Relaxed structures: NiSi

In NiSi, one Ni atom in 16 was replaced by Zn or Pt. All runs used one cell of 32 atoms, in which the atoms and the lattice relaxed.

Zn substituting for Ni in NiSi (Pmmn), 1 in 16, relaxed in PBEsol:
{"group": "Fmm2", "cell": {"a": 11.822, "b": 13.224, "c": 9.387}, "sites": [["Ni", "4a", 0, 0, 0.8252], ["Ni", "8b", 0.25, 0.25, 0.3268], ["Ni", "8c", 0, 0.2492, 0.3303], ["Ni", "8d", 0.2494, 0, 0.3291], ["Ni", "16e", 0.1229, 0.1233, 0.1725], ["Ni", "16e", 0.1239, 0.1253, 0.6717], ["Si", "4a", 0, 0, 0.0654], ["Si", "4a", 0, 0, 0.58], ["Si", "8b", 0.25, 0.25, 0.0806], ["Si", "8c", 0, 0.2488, 0.08], ["Si", "8d", 0.2492, 0, 0.5798], ["Si", "16e", 0.1251, 0.1253, 0.9204], ["Si", "16e", 0.1315, 0.1305, 0.425], ["Zn", "4a", 0, 0, 0.3181]]}

Pt substituting for Ni in NiSi (Pmmn), 1 in 16, relaxed in PBEsol:
{"group": "Fmm2", "cell": {"a": 11.937, "b": 13.143, "c": 9.393}, "sites": [["Ni", "4a", 0, 0, 0.8294], ["Ni", "8b", 0.25, 0.25, 0.3285], ["Ni", "8c", 0, 0.2494, 0.8284], ["Ni", "8d", 0.2487, 0, 0.8289], ["Ni", "16e", 0.1257, 0.1251, 0.6721], ["Ni", "16e", 0.1279, 0.1275, 0.1689], ["Pt", "4a", 0, 0, 0.3276], ["Si", "4a", 0, 0, 0.073], ["Si", "4a", 0, 0, 0.5872], ["Si", "8b", 0.25, 0.25, 0.0796], ["Si", "8c", 0, 0.2491, 0.5787], ["Si", "8d", 0.2492, 0, 0.5786], ["Si", "16e", 0.125, 0.1252, 0.9209], ["Si", "16e", 0.1293, 0.1288, 0.4226]]}
